HfMnRhNi (P-42m)

This crystal was derived from HfMnRhCo (F-43m) by replacing Co by Fe, then rearranging the Mn and Hf atoms into a pattern of space group P-42m, then replacing Fe by Ni.

Method
Structure relaxed by PBEsol in the program VASP. Relaxed separately: the machine-learned potential PET-OMat-S.

Computing times, on virtual CPUs of a shared Intel Xeon server
Method | k-points | One run
PBEsol (VASP) | 5×5×5 | 1.9 min on 12 CPUs
PET-OMat-S | n/a | under 1 s on 1 CPU
One run is the wall time to compute the 16-atom cell from scratch, at fixed geometry with those k-points, plus any analysis of its bands, orbitals and charges, which differs between methods.

A machine-learned potential finds that this structure, once disturbed, distorts and gains at least 5 meV per atom. The formation energy's elemental references include antiferromagnetic fcc Mn. The density of states is a broadened average over interpolated bands, and can be 20% or more from the value at the Fermi level itself. Bulk HfMnRhNi was computed with parallel spins. At its relaxed geometry under PBEsol, one antiparallel start ends about 65 meV per magnetic atom higher, and no other order was tried.

Structure
Tetragonal, P-42m (No. 111), with a = 6.346 Å, c = 5.723 Å
Mn 1b (1/2, 1/2, 1/2), 2e (0, 1/2, 0), 1a (0, 0, 0)
Hf 1c (0, 0, 1/2), 2f (0, 1/2, 1/2), 1d (1/2, 1/2, 0)
Ni 4n (0.246, 0.246, 0.239)
Rh 4n (0.245, 0.245, 0.753)

Properties
Method | Formation energy (eV/atom) | Spin moment per atom (μB) | Volume per atom (Å³) | Density of states within 0.4 eV of E_F (states/eV per atom)
PBEsol | −0.376 | 1.01 | 14.41 | 0.64
PET-OMat-S | −0.423 | n/a | 15.03 | n/a

It has no band gap in PBEsol.

Stability
At 0 K, PET-OMat-S finds it unstable, with imaginary vibration at the zone centre (down to 44i cm⁻¹).